Relaxed structures: BeO

Films of BeO were cut with (10-10) or (11-20) faces. Each has the bulk's composition, and bare surfaces. The in-plane lattice was held at the bulk's, and all atoms relaxed.

The (10-10) surface of BeO (P63mc), 11.7 Å film, relaxed in PBEsol (VASP):
20
Lattice="2.696 0 0 0 4.3777 0 0 0 23.1173" pbc="T T F"
O 1.348 2.758 6.538
Be 1.348 4.243 6.763
O 0 0.547 7.24
Be 0 2.211 7.173
O 0 2.739 8.844
Be 0 4.376 8.872
O 1.348 0.548 9.607
Be 1.348 2.211 9.598
Be 1.348 0.011 11.178
O 1.348 2.737 11.173
O 0 0.548 11.944
Be 0 2.2 11.94
Be 0 0.022 13.52
O 0 2.737 13.51
Be 1.348 2.187 14.245
O 1.348 0.55 14.273
Be 1.348 0.023 15.944
O 1.348 2.736 15.877
Be 0 2.054 16.354
O 0 0.57 16.579
